Ca3Y3P3TeS2 (Cm)

This crystal was modelled from CaLaPTe (R3m) by replacing La by Y, then replacing 66.7% of the Te by S in an ordered pattern.

HSE06: hybrid DFT (our DFT code), gave the structure
r2SCAN: meta-GGA DFT (our DFT code), relaxed for itself
MACE-MPA-0: machine-learned potential, relaxed for itself

Computing times, on virtual CPUs of a shared AMD EPYC server
Method | k-points | One run
HSE06 (our DFT code) | 3×3×3 | 1.7 min on 2 CPUs
r2SCAN (our DFT code) | 4×4×4 | 2.2 min on 1 CPU
GLLB-SC (GPAW) | 4×4×4 | not given
MACE-MPA-0 | n/a | under 1 s on 1 CPU
One run is the wall time to compute the 12-atom cell from scratch, at fixed geometry with those k-points, plus any analysis of its bands, orbitals and charges, which differs between methods. Semilocal runs correct the energies, forces and stresses of HSE06 (our DFT code) for a coarse k-mesh, and a single run's time leaves them out.

Spin-orbit coupling is left out of the properties listed below, though the crystal holds Te. The formation energy's elemental references include orthorhombic P and the S8 molecule. The HSE06 k-mesh is coarse, which can put its gap about 0.05 eV off.

Monoclinic, Cm (No. 8), with a = 7.102 Å, b = 12.292 Å, c = 7.177 Å, β = 109.3°
P 4b (0.244, 0.1638, 0.237), 2a (0.748, 0, 0.237)
Ca 2a (0.980, 0, 0.988), 4b (0.004, 0.3249, 0.987)
S 4b (0.236, 0.3332, 0.708)
Te 2a (0.242, 0, 0.725)
Y 4b (0.478, 0.3267, 0.454), 2a (0.497, 0, 0.453)

Property | HSE06 | r2SCAN | MACE-MPA-0
Band gap (eV) | 1.27 | 0.94 | n/a
Formation energy (eV/atom) | −1.898 | −1.976 | −1.701
Volume per atom (Å³) | 24.64 | 24.73 | 24.73
Bulk modulus (GPa) | 65 | 65 | 61
Harmonic-mean hole mass (m_e) | n/a | 0.59 | n/a
Shear modulus (GPa) | 45 | 46 | 42

In HSE06 the gap is indirect. PBEsol in our DFT code disagrees on the band gap, giving 0.41 eV. GLLB-SC in the program GPAW disagrees on the band gap, giving 1.69 eV.

At 0 K, PBEsol in our DFT code finds no imaginary vibration at the zone centre. Its HSE06 energy of mixing from CaYPTe and CaYPS in the R3m structure is +24 meV/atom.